Relaxed structures: SrPtSi

The amount of Ca in SrPtSi was varied, by putting it in place of one Sr atom in cells of 24 and 12 atoms. In each cell the atoms and the lattice relaxed.

SrPtSi (P213), relaxed in PBE (GPAW):
{"group": "P2_13", "cell": {"a": 6.556}, "sites": [["Pt", "4a", 0.0883, 0.5883, 0.9117], ["Si", "4a", 0.1603, 0.3397, 0.6603], ["Sr", "4a", 0.1299, 0.1299, 0.1299]]}

Ca substituting for Sr in SrPtSi (P213), 12.5% Ca, relaxed in PBE (GPAW):
{"group": "R3", "cell": {"a": 9.234, "c": 22.7}, "sites": [["Ca", "3a", 0, 0, 0.0648], ["Pt", "3a", 0, 0, 0.2045], ["Pt", "3a", 0, 0, 0.7062], ["Pt", "9b", 0.1078, 0.716, 0.5981], ["Pt", "9b", 0.1085, 0.719, 0.0977], ["Si", "3a", 0, 0, 0.4198], ["Si", "3a", 0, 0, 0.921], ["Si", "9b", 0.0482, 0.7739, 0.1934], ["Si", "9b", 0.0503, 0.7742, 0.6938], ["Sr", "3a", 0, 0, 0.5648], ["Sr", "9b", 0.0853, 0.4132, 0.4781], ["Sr", "9b", 0.0862, 0.4132, 0.9785]]}

Ca substituting for Sr in SrPtSi (P213), 25% Ca, relaxed in PBE (GPAW):
{"group": "R3", "cell": {"a": 9.192, "c": 11.352}, "sites": [["Ca", "3a", 0, 0, 0.1289], ["Pt", "3a", 0, 0, 0.4098], ["Pt", "9b", 0.053, 0.2778, 0.8623], ["Si", "3a", 0, 0, 0.8419], ["Si", "9b", 0.1076, 0.3897, 0.0544], ["Sr", "9b", 0.0052, 0.7517, 0.6232]]}
